Relaxed structures: Hf2ZrTiO8

One point defect at a time was put into Hf2ZrTiO8: O vacancy (next to 2 Hf and 1 Ti); O vacancy (next to 1 Hf, 3 O and 2 Ti); Ti interstitial. The perfect cell has 24 atoms. Its lattice was held, and the atoms relaxed.

A neutral O vacancy (next to 2 Hf and 1 Ti) in Hf2ZrTiO8 (Pm), 24-atom cell, relaxed in PBEsol (VASP):
23
Lattice="-2.2299 3.3926 5.2441 -2.2299 -3.3926 5.2441 7.2694 0 0.4126" pbc="T T T"
Ti 0.303 0 0.15
O 2.064 0 0.985
Hf 2.832 0 3.023
O 1.693 -1.682 3.241
O 1.693 1.682 3.241
O 4.725 0 3.855
O -0.783 -1.572 4.378
O -0.783 1.572 4.378
O 2.226 0 5.025
Zr 1.039 -1.683 5.249
Zr 1.039 1.683 5.249
Ti -1.898 0 5.501
O 4.458 -1.755 6.202
O 4.458 1.755 6.202
O -0.107 0 6.27
O 1.722 -1.69 7.288
O 1.722 1.69 7.288
O -2.587 0 7.371
Hf 3.61 -1.725 8.08
Hf 3.61 1.725 8.08
Hf 0.587 0 8.283
O 2.48 0 9.125
O -0.056 0 10.258

A neutral O vacancy (next to 1 Hf, 3 O and 2 Ti) in Hf2ZrTiO8 (Pm), 24-atom cell, relaxed in PBEsol (VASP):
23
Lattice="-2.2299 3.3926 5.2441 -2.2299 -3.3926 5.2441 7.2694 0 0.4126" pbc="T T T"
Ti 0.347 -0.014 0.188
O 2.13 -0.006 1.019
O -0.422 0.084 1.99
Hf 2.832 -0.011 3.051
O 1.661 -1.696 3.249
O 1.741 1.696 3.285
O 4.712 -0.033 3.904
O -0.846 -1.696 4.445
O -0.737 1.696 4.401
O 2.222 -0.026 5.043
Zr 1.027 -1.696 5.276
Zr 1.088 1.696 5.279
Ti -1.883 0.014 5.432
O 4.404 1.696 6.08
O -0.1 0.006 6.263
O -2.652 -0.084 7.234
O 1.733 -1.696 7.308
O 1.746 1.696 7.316
Hf 3.65 1.696 8.068
Hf 3.589 -1.696 8.171
Hf 0.602 0.011 8.295
O 2.482 0.033 9.148
O -0.008 0.026 10.287

A neutral Ti interstitial in Hf2ZrTiO8 (Pm), 24-atom cell, relaxed in PBEsol (VASP):
25
Lattice="-2.2299 3.3926 5.2441 -2.2299 -3.3926 5.2441 7.2694 0 0.4126" pbc="T T T"
Ti 0.29 0 0.118
O 2.142 0 0.874
O -0.262 0 2.123
Hf 2.748 0 3.019
O 1.619 -1.739 3.276
O 1.619 1.739 3.276
O 4.723 0 3.844
O -0.746 -1.634 4.399
O -0.746 1.634 4.399
O 2.368 0 5.015
Zr 1.11 -1.565 5.414
Ti -1.963 0 5.4
Zr 1.11 1.565 5.414
O 4.325 -1.694 6.058
O 4.325 1.694 6.058
O -0.126 0 6.317
O -2.619 0 7.292
O 1.698 -1.725 7.41
O 1.698 1.725 7.41
Hf 3.637 -1.779 8.069
Hf 3.637 1.779 8.069
Hf 0.682 0 8.332
O 2.568 0 9.107
Ti -1.913 0 9.162
O -0.076 0 10.253
